Crystal record: BaMn4O6 (P-4m2)

The starting structure is that of SrNb4O6 (P4/mmm), with Nb replaced by Mn, and Sr replaced by Ba.

Method
VASP relaxed the atoms and the lattice in PBE+U, with PBE PAW potentials (O, Mn_pv, Ba_sv_GW), a 520 eV cutoff, Gaussian smearing of 0.05 eV, U = 3.9 eV on Mn d and 6×6×2 k-points along the computed cell's own vectors. r2SCAN was run once at that geometry, with no U, from the same starting spins. The spins are collinear and spin–orbit coupling is left out, so no moment has an orbital part. An atom's moment is the part within a sphere round it, so the atoms' moments needn't add up to the cell's. In a test, such moments on V to Ni lay typically 0.2 to 0.4 μB from measured ordered moments. In a test, a search of spin orders like the one below ended with antiparallel spins for three in four known antiferromagnets, and with parallel ones for seven in eight ferromagnets.

Computing times, on virtual CPUs of a shared server
Method | k-points | Work | Runs | Total CPU time
PBE+U (VASP) | 6×6×2 | 1 cell of 22 atoms, relaxed | 11 | 8.9 h
r2SCAN (VASP) | 6×6×2 | 1 cell of 22 atoms, fixed geometry | 1 | 69 min
A total includes any relaxation, mostly from another method's geometry, and further runs for band edges, spin states, other properties or references, whose cells and meshes can differ.

The relaxed crystal lies within 0.1 Å of the higher symmetry P4/mmm. In a test of crystals so near a higher symmetry, about one in twenty had stopped over 1 meV per atom short of its minimum. In a metal, r2SCAN tends to overstate moments. The PBE+U formation energy is against the pure elements, each relaxed by the same method but with no U on Mn. It includes the fitted corrections of Wang et al. (2021) that the Materials Project uses: −0.687 eV for each O and −1.668 eV for each Mn. In a test on known compounds, such values lay typically 0.05 eV per atom from measured enthalpies, and over 0.18 in one case of ten. It doesn't show whether the crystal is stable against other compounds.

Structure
The crystal is tetragonal (P-4m2). Its 22-atom cell in JSON:
{"lattice_angstrom": [[4.1126, 0.0, 0.0], [0.0, 4.1126, 0.0], [0.0, 0.0, 16.2068]], "species": ["O", "O", "O", "O", "O", "O", "O", "O", "O", "O", "O", "O", "Mn", "Mn", "Mn", "Mn", "Mn", "Mn", "Mn", "Mn", "Ba", "Ba"], "fractional": [[0.0, 0.5, 0.7417], [0.0, 0.0, 0.1181], [0.5, 0.0, 0.7432], [0.0, 0.0, 0.8819], [0.5, 0.5, 0.6229], [0.0, 0.5, 0.2568], [0.5, 0.5, 0.3771], [0.0, 0.5, 0.4979], [0.5, 0.0, 0.2583], [0.5, 0.0, 0.0001], [0.5, 0.0, 0.5021], [0.0, 0.5, 0.9999], [0.0, 0.5, 0.3725], [0.5, 0.0, 0.6275], [0.0, 0.0, 0.0], [0.0, 0.0, 0.2385], [0.0, 0.0, 0.7615], [0.5, 0.0, 0.3764], [0.0, 0.5, 0.6236], [0.0, 0.0, 0.5], [0.5, 0.5, 0.8811], [0.5, 0.5, 0.1189]]}

Spin moments in μB, in the same order of atoms:
PBE+U: −0.12 0.05 0.03 0.05 0.00 0.03 0.00 0.02 −0.12 0.10 0.02 0.10 −3.92 −3.92 −3.43 4.16 4.16 4.00 4.00 −4.22 0.00 0.00
r2SCAN: −0.04 0.08 0.01 0.08 0.01 0.01 0.01 −0.01 −0.04 0.03 −0.01 0.03 −3.54 −3.54 −3.15 3.92 3.92 3.67 3.67 −3.82 0.00 0.00

Results
Property | Method and value
Net spin moment of the 22-atom cell | PBE+U gives 1.06 μB, r2SCAN gives 1.37 μB
Formation energy | PBE+U gives −1.921 eV/atom
Volume | PBE+U gives 12.46 Å³ per atom

In PBE+U the state given has antiparallel spins that don't cancel, and no gap or one of under 0.1 eV. Its spins started with sizes of 5 μB on Mn. The crystal was first relaxed from a start with parallel spins, and two other patterns of signs were then tried at that geometry. The lower lay 2 meV per atom of Mn below the first state, so it was relaxed in its turn and is the one given. The first had parallel spins, with a net moment of 32.00 μB for this cell. So small a difference leaves the true order open. The relaxation kept the symmetry of the atoms and their starting spins. Any distortions of under 0.02 Å were then averaged out. The crystal started in the space group P4/mmm and ended in P-4m2. That change may belong to this one state at 0 K, and need not be seen in a sample.